Relaxed structures: HfTi2MoN4

In HfTi2MoN4, one Hf atom in 4 was replaced by V, Zr or Nb. All runs used one cell of 32 atoms, in which the atoms and the lattice relaxed.

V substituting for Hf in HfTi2MoN4 (P3m1), 1 in 4, relaxed in PBE (VASP):
{"group": "P3m1", "cell": {"a": 5.897, "c": 10.698}, "sites": [["Hf", "3d", 0.0013, 0.5006, 0.3834], ["Mo", "1b", "1/3", "2/3", 0.1197], ["Mo", "3d", 0.332, 0.166, 0.1207], ["N", "1c", "2/3", "1/3", 0.2431], ["N", "1c", "2/3", "1/3", 0.5098], ["N", "1c", "2/3", "1/3", 0.7499], ["N", "1c", "2/3", "1/3", 0.9975], ["N", "3d", 0.1635, 0.327, 0.2448], ["N", "3d", 0.1635, 0.327, 0.5081], ["N", "3d", 0.1667, 0.3334, 0.9975], ["N", "3d", 0.1672, 0.3343, 0.7503], ["Ti", "1a", 0, 0, 0.8655], ["Ti", "1b", "1/3", "2/3", 0.6325], ["Ti", "3d", 0.3308, 0.1654, 0.6298], ["Ti", "3d", 0.5007, 0.0014, 0.8647], ["V", "1a", 0, 0, 0.384]]}

Zr substituting for Hf in HfTi2MoN4 (P3m1), 1 in 4, relaxed in PBE (VASP):
{"group": "P3m1", "cell": {"a": 5.944, "c": 10.742}, "sites": [["Hf", "3d", 0.0001, 0.5, 0.384], ["Mo", "1b", "1/3", "2/3", 0.1174], ["Mo", "3d", 0.3331, 0.1665, 0.1196], ["N", "1c", "2/3", "1/3", 0.242], ["N", "1c", "2/3", "1/3", 0.5112], ["N", "1c", "2/3", "1/3", 0.7509], ["N", "1c", "2/3", "1/3", 0.9966], ["N", "3d", 0.1662, 0.3323, 0.9959], ["N", "3d", 0.1666, 0.3332, 0.7514], ["N", "3d", 0.1682, 0.3364, 0.5122], ["N", "3d", 0.1689, 0.3379, 0.2404], ["Ti", "1a", 0, 0, 0.8662], ["Ti", "1b", "1/3", "2/3", 0.632], ["Ti", "3d", 0.3328, 0.1664, 0.6316], ["Ti", "3d", 0.5003, 0.0005, 0.8653], ["Zr", "1a", 0, 0, 0.3824]]}

Nb substituting for Hf in HfTi2MoN4 (P3m1), 1 in 4, relaxed in PBE (VASP):
{"group": "P3m1", "cell": {"a": 5.921, "c": 10.74}, "sites": [["Hf", "3d", 0.5002, 0.0005, 0.3836], ["Mo", "1b", "1/3", "2/3", 0.1175], ["Mo", "3d", 0.3328, 0.1664, 0.1198], ["N", "1c", "2/3", "1/3", 0.242], ["N", "1c", "2/3", "1/3", 0.5109], ["N", "1c", "2/3", "1/3", 0.7506], ["N", "1c", "2/3", "1/3", 0.997], ["N", "3d", 0.1661, 0.3322, 0.5106], ["N", "3d", 0.1664, 0.3328, 0.9967], ["N", "3d", 0.1667, 0.3334, 0.2423], ["N", "3d", 0.1671, 0.3342, 0.7512], ["Nb", "1a", 0, 0, 0.3817], ["Ti", "1a", 0, 0, 0.8661], ["Ti", "1b", "1/3", "2/3", 0.6328], ["Ti", "3d", 0.3319, 0.166, 0.6316], ["Ti", "3d", 0.5007, 0.0013, 0.8648]]}
